Relaxed structures: CuSnO2

In CuSnO2 at 2 GPa, every Cu atom was replaced by Mg or Zn. Each began in the structure of CuSnO2, and the atoms and the lattice relaxed at 2 GPa within its symmetry.

CuSnO2 (P4mm), at 2 GPa, relaxed in r2SCAN+D3(BJ) (VASP):
{"group": "P4mm", "cell": {"a": 3.789, "c": 4.089}, "sites": [["Cu", "1b", 0.5, 0.5, 0.8635], ["O", "2c", 0, 0.5, 0.9502], ["Sn", "1a", 0, 0, 0.2361]]}

CuSnO2 (P4mm), at 2 GPa, relaxed in rev-vdW-DF2 (VASP):
{"group": "P4mm", "cell": {"a": 3.841, "c": 3.946}, "sites": [["Cu", "1b", 0.5, 0.5, 0.8603], ["O", "2c", 0, 0.5, 0.9458], ["Sn", "1a", 0, 0, 0.2481]]}

CuSnO2 (P4mm), at 2 GPa, relaxed in r2SCAN+rVV10 (VASP):
{"group": "P4mm", "cell": {"a": 3.785, "c": 4.072}, "sites": [["Cu", "1b", 0.5, 0.5, 0.8627], ["O", "2c", 0, 0.5, 0.9507], ["Sn", "1a", 0, 0, 0.2359]]}

ZnSnO2 (P4mm), at 2 GPa, relaxed in r2SCAN+rVV10 (VASP):
{"group": "P4mm", "cell": {"a": 3.799, "c": 4.285}, "sites": [["O", "2c", 0, 0.5, 0.9724], ["Sn", "1a", 0, 0, 0.2246], ["Zn", "1b", 0.5, 0.5, 0.8306]]}
